Relaxed structures: MnCoS2

In MnCoS2, every Mn atom was replaced by Fe, Ni or Cd. Each began in the structure of MnCoS2, and the atoms and the lattice relaxed within its symmetry.

MnCoS2 (P-4m2), relaxed in rVV10 (our DFT code):
{"group": "P-4m2", "cell": {"a": 3.631, "c": 5.039}, "sites": [["Co", "1a", 0, 0, 0], ["Mn", "1b", 0.5, 0.5, 0], ["S", "2g", 0, 0.5, 0.2456]]}

MnCoS2 (P-4m2), relaxed in LDA (CP2K):
{"group": "P-4m2", "cell": {"a": 3.527, "c": 4.936}, "sites": [["Co", "1a", 0, 0, 0], ["Mn", "1b", 0.5, 0.5, 0], ["S", "2g", 0, 0.5, 0.246]]}

FeCoS2 (P-4m2), relaxed in rev-vdW-DF2 (VASP):
{"group": "P-4m2", "cell": {"a": 3.546, "c": 4.971}, "sites": [["Co", "1a", 0, 0, 0], ["Fe", "1b", 0.5, 0.5, 0], ["S", "2g", 0, 0.5, 0.2508]]}

FeCoS2 (P-4m2), relaxed in LDA (CP2K):
{"group": "P-4m2", "cell": {"a": 3.491, "c": 4.894}, "sites": [["Co", "1a", 0, 0, 0], ["Fe", "1b", 0.5, 0.5, 0], ["S", "2g", 0, 0.5, 0.2507]]}

NiCoS2 (P-4m2), spin-polarized, not the ground state, relaxed in rVV10 (our DFT code):
{"group": "P-4m2", "cell": {"a": 3.705, "c": 4.823}, "sites": [["Co", "1a", 0, 0, 0], ["Ni", "1b", 0.5, 0.5, 0], ["S", "2g", 0, 0.5, 0.2537]]}

NiCoS2 (P-4m2), spin-polarized, not the ground state, relaxed in rev-vdW-DF2 (VASP) (doubtful):
{"group": "P-4m2", "cell": {"a": 3.674, "c": 4.678}, "sites": [["Co", "1a", 0, 0, 0], ["Ni", "1b", 0.5, 0.5, 0], ["S", "2g", 0, 0.5, 0.2552]]}

CdCoS2 (P-4m2), spin-polarized, not the ground state, unstable to distortion according to a learned potential, relaxed in rVV10 (our DFT code):
{"group": "P-4m2", "cell": {"a": 4.319, "c": 4.532}, "sites": [["Cd", "1b", 0.5, 0.5, 0], ["Co", "1a", 0, 0, 0], ["S", "2g", 0, 0.5, 0.2871]]}

CdCoS2 (P-4m2), spin-polarized, not the ground state, unstable to distortion according to a learned potential, relaxed in rev-vdW-DF2 (VASP) (doubtful: it relaxed to a cell whose proportions differ from the given one's by over 8%):
{"group": "P-4m2", "cell": {"a": 4.224, "c": 4.55}, "sites": [["Cd", "1b", 0.5, 0.5, 0], ["Co", "1a", 0, 0, 0], ["S", "2g", 0, 0.5, 0.29]]}

CdCoS2 (P-4m2), spin-polarized, not the ground state, unstable to distortion according to a learned potential, relaxed in LDA (CP2K) (doubtful: it relaxed to a cell whose proportions differ from the given one's by over 8%):
{"group": "P-4m2", "cell": {"a": 4.11, "c": 4.463}, "sites": [["Cd", "1b", 0.5, 0.5, 0], ["Co", "1a", 0, 0, 0], ["S", "2g", 0, 0.5, 0.2954]]}

FeCoS2 (P-4m2), held on the lattice of MnCoS2, relaxed in r2SCAN+rVV10 (our DFT code):
{"group": "P-4m2", "cell": {"a": 3.565, "c": 5.033}, "sites": [["Co", "1a", 0, 0, 0], ["Fe", "1b", 0.5, 0.5, 0], ["S", "2g", 0, 0.5, 0.2413]]}

FeCoS2 (P-4m2), held on the lattice of MnCoS2, relaxed in rVV10 (our DFT code):
{"group": "P-4m2", "cell": {"a": 3.631, "c": 5.039}, "sites": [["Co", "1a", 0, 0, 0], ["Fe", "1b", 0.5, 0.5, 0], ["S", "2g", 0, 0.5, 0.2451]]}

FeCoS2 (P-4m2), held on the lattice of MnCoS2, relaxed in rev-vdW-DF2 (VASP):
{"group": "P-4m2", "cell": {"a": 3.586, "c": 4.992}, "sites": [["Co", "1a", 0, 0, 0], ["Fe", "1b", 0.5, 0.5, 0], ["S", "2g", 0, 0.5, 0.2466]]}

FeCoS2 (P-4m2), held on the lattice of MnCoS2, relaxed in LDA (CP2K):
{"group": "P-4m2", "cell": {"a": 3.527, "c": 4.936}, "sites": [["Co", "1a", 0, 0, 0], ["Fe", "1b", 0.5, 0.5, 0], ["S", "2g", 0, 0.5, 0.2457]]}
